Relaxed structures: In2AsSb

Films of In2AsSb with (100) faces were cut to different thicknesses. Each has the bulk's composition, and bare surfaces. Indices refer to the conventional cell of the ordered crystal (Pmn21). On the cubic axes of the simpler crystal in which As and Sb aren't told apart, (100) is of the type {110}. The in-plane lattice was held at the bulk's, and all atoms relaxed.

The (100) surface of In2AsSb (Pmn21), 4.5 Å film, relaxed in PBE (VASP):
8
Lattice="9.0959 0 0 0 6.3885 0 0 0 15.2682" pbc="T T F"
Sb 7.949 3.43 6.078
As 3.429 3.434 6.317
In 1.203 4.511 7.322
In 5.625 4.596 7.281
In 7.893 1.317 7.946
In 3.471 1.402 7.988
As 5.667 0.239 8.951
Sb 1.146 0.236 9.19
